MnHfO3 (R-3)

MnHfO3 was built from MnTiO3 (R-3) by replacing Ti by Hf.

We optimised the atoms and lattice with plane-wave PBE in VASP, keeping the symmetry. We then ran the hybrid HSE06 (VASP) and local-orbital PBE+U (SIESTA; U = 4 eV on Mn 3d, U = 3 eV on Ti 3d) on the result. For comparison we relaxed it with the machine-learned potential SevenNet-l3i5.

Computing times, on virtual CPUs of a shared server
Method | k-points | One run
PBE (VASP) | 6×6×6 | not given
PBE+U (SIESTA) | 6×6×6 | 2.3 min on 4 CPUs
r2SCAN+rVV10 (VASP) | 6×6×6 | not given
HSE06 (VASP) | 3×3×3 | not given
SevenNet-l3i5 | n/a | 1 s on 1 CPU
One run is the wall time to compute the 10-atom cell from scratch, at fixed geometry with those k-points, plus any analysis of its bands, orbitals and charges, which differs between methods.

The formation energy's elemental references include antiferromagnetic fcc Mn. Bulk MnHfO3 was computed with one antiparallel order, which can lower its symmetry. At its relaxed geometry under PBE, the parallel order ends about 40 meV per magnetic atom higher, and no other order was tried.

Trigonal, R-3 (No. 148, hexagonal axes), with a = 5.417 Å, c = 14.521 Å
O 18f (0.3578, 0.0396, 0.0873)
Hf 6c (0, 0, 0.1483)
Mn 6c (0, 0, 0.3613)

Hf has 6 O at 2.04 to 2.16 Å; Mn has 6 O at 2.14 to 2.34 Å.

Property | Method and value
Band gap (eV) | PBE gives 2.38, HSE06 gives 4.83, PBE+U gives 3.71
Formation energy (eV/atom) | PBE gives −2.640
Volume per atom (Å³) | PBE gives 12.30, SevenNet-l3i5 gives 12.47
Bulk modulus (GPa) | SevenNet-l3i5 gives 144
Harmonic-mean electron mass (m_e) | PBE+U gives 0.430

In PBE the gap is nearly direct; the valence edge is mainly Mn d; the conduction edge is mainly Mn d and Hf d.

At 0 K, SevenNet-l3i5 finds no imaginary vibration in a supercell of 80 atoms.